Relaxed structures: MnFePtNi9

Biaxial strain was applied to MnFePtNi9 in the (110) plane. Positive strain is tensile. The atoms and the rest of the lattice relaxed, so that the only stress is the imposed one.

MnFePtNi9 (P4mm), -0.8% biaxial strain in the (110) plane, spin-polarized, relaxed in PBEsol (Quantum ESPRESSO):
{"group": "Cmm2", "cell": {"a": 4.959, "b": 5.027, "c": 10.521}, "sites": [["Fe", "2a", 0, 0, 0.3304], ["Mn", "2a", 0, 0, 0.0039], ["Ni", "2b", 0, 0.5, 0.0044], ["Ni", "2b", 0, 0.5, 0.3302], ["Ni", "2b", 0, 0.5, 0.6655], ["Ni", "4c", 0.25, 0.25, 0.1695], ["Ni", "4c", 0.25, 0.25, 0.4907], ["Ni", "4c", 0.25, 0.25, 0.8398], ["Pt", "2a", 0, 0, 0.6656]]}

MnFePtNi9 (P4mm), -1.6% biaxial strain in the (110) plane, spin-polarized, relaxed in PBEsol (Quantum ESPRESSO):
{"group": "Cmm2", "cell": {"a": 4.919, "b": 5.059, "c": 10.436}, "sites": [["Fe", "2a", 0, 0, 0.3304], ["Mn", "2a", 0, 0, 0.0039], ["Ni", "2b", 0, 0.5, 0.0045], ["Ni", "2b", 0, 0.5, 0.3301], ["Ni", "2b", 0, 0.5, 0.6655], ["Ni", "4c", 0.25, 0.25, 0.1694], ["Ni", "4c", 0.25, 0.25, 0.4905], ["Ni", "4c", 0.25, 0.25, 0.84], ["Pt", "2a", 0, 0, 0.6657]]}

MnFePtNi9 (P4mm), -2.4% biaxial strain in the (110) plane, spin-polarized, relaxed in PBEsol (Quantum ESPRESSO):
{"group": "Cmm2", "cell": {"a": 4.879, "b": 5.094, "c": 10.351}, "sites": [["Fe", "2a", 0, 0, 0.3302], ["Mn", "2a", 0, 0, 0.004], ["Ni", "2b", 0, 0.5, 0.0047], ["Ni", "2b", 0, 0.5, 0.33], ["Ni", "2b", 0, 0.5, 0.6654], ["Ni", "4c", 0.25, 0.25, 0.1693], ["Ni", "4c", 0.25, 0.25, 0.4903], ["Ni", "4c", 0.25, 0.25, 0.8404], ["Pt", "2a", 0, 0, 0.6658]]}

MnFePtNi9 (P4mm), -2.4% biaxial strain in the (110) plane, other dimensions held, spin-polarized, relaxed in PBEsol (Quantum ESPRESSO):
{"group": "Cmm2", "cell": {"a": 4.879, "b": 4.999, "c": 10.351}, "sites": [["Fe", "2a", 0, 0, 0.3302], ["Mn", "2a", 0, 0, 0.0038], ["Ni", "2b", 0, 0.5, 0.0047], ["Ni", "2b", 0, 0.5, 0.3298], ["Ni", "2b", 0, 0.5, 0.6655], ["Ni", "4c", 0.25, 0.25, 0.169], ["Ni", "4c", 0.25, 0.25, 0.4903], ["Ni", "4c", 0.25, 0.25, 0.8407], ["Pt", "2a", 0, 0, 0.6659]]}
